Crystal record: Ac2CrAlO6 (P4/mmm)

The starting structure is a calculated one from the Alexandria database (agm004924349).

Method
HSE06: hybrid DFT (our DFT code), gave the structure
r2SCAN: meta-GGA DFT (our DFT code), relaxed for itself
r2SCAN+SOC: meta-GGA DFT (VASP), at the HSE06 geometry

Computing times, on virtual CPUs of a shared AMD EPYC server
Method | k-points | One run
HSE06 (our DFT code) | 5×5×7 | 64 s on 8 CPUs
r2SCAN (our DFT code) | 5×5×7 | 76 s on 1 CPU
r2SCAN+SOC (VASP) | 5×5×7 | not given
r2SCAN+rVV10 (our DFT code) | 5×5×7 | 43 s on 1 CPU
mTASK (VASP) | 5×5×7 | not given
M05-2X (VASP) | 3×3×4 | not given
HSE06+BSE (VASP) | 5×5×7 | not given
One run is the wall time to compute the 10-atom cell from scratch, at fixed geometry with those k-points, plus any analysis of its bands, orbitals and charges, which differs between methods. The time of a method with +BSE in its name includes its semilocal bands and screening, but not the run whose gap it borrows.

Bulk Ac2CrAlO6 was computed with parallel spins. At its relaxed geometry under PBEsol, the lower of two antiparallel starts ends about 110 meV per magnetic atom lower, so the moment, gap and stability given are not the ground state's.

Structure
The crystal is tetragonal (P4/mmm). Its primitive cell in extended XYZ format, in Å:
10
Lattice="5.4892 0 0 0 5.4892 0 0 0 3.9015" pbc="T T T"
O 0 0 1.951
O 2.745 2.745 1.951
O 1.346 1.346 0
O 4.143 4.143 0
O 4.143 1.346 0
O 1.346 4.143 0
Al 0 0 0
Cr 2.745 2.745 0
Ac 0 2.745 1.951
Ac 2.745 0 1.951

Properties
Band gap (eV): HSE06 gives 3.72, r2SCAN gives 1.85, r2SCAN+SOC gives 1.72
Formation energy (eV/atom): HSE06 gives −3.219, r2SCAN gives −3.383
Spin moment per atom (μB): HSE06 gives 0.30, r2SCAN gives 0.30, r2SCAN+SOC gives 0.30
Volume per atom (Å³): HSE06 gives 11.76, r2SCAN gives 11.87
Bulk modulus (GPa): HSE06 gives 201, r2SCAN gives 199

M05-2X typically makes a semiconductor's gap 2.1 eV too wide. The hybrid M05-2X in the program VASP disagrees on the band gap, giving 8.42 eV. AM05 in the program VASP disagrees on the band gap, giving 0.49 eV. Excitons were added by the Bethe-Salpeter equation (HSE06+BSE, in VASP), on r2SCAN bands moved rigidly to the gap of HSE06. In tests, such excitons' binding energies lay 10 to 90% above those of published calculations. The ions are held still. In a polar crystal their screening weakens the real binding, at times severalfold if it is well under 1 eV. In a magnet the binding energy is rough, and excitons that flip a spin are left out. In HSE06+BSE, the lowest direct exciton's binding energy is 2.38 eV. The binding energy counts from the smallest direct gap, and that exciton is dark or weak.

Stability
At 0 K, PBEsol in our DFT code finds no imaginary vibration at the zone centre, though the machine-learned potential CHGNet 0.3.0 finds it unstable, with imaginary vibration at the zone centre (down to 151i cm⁻¹).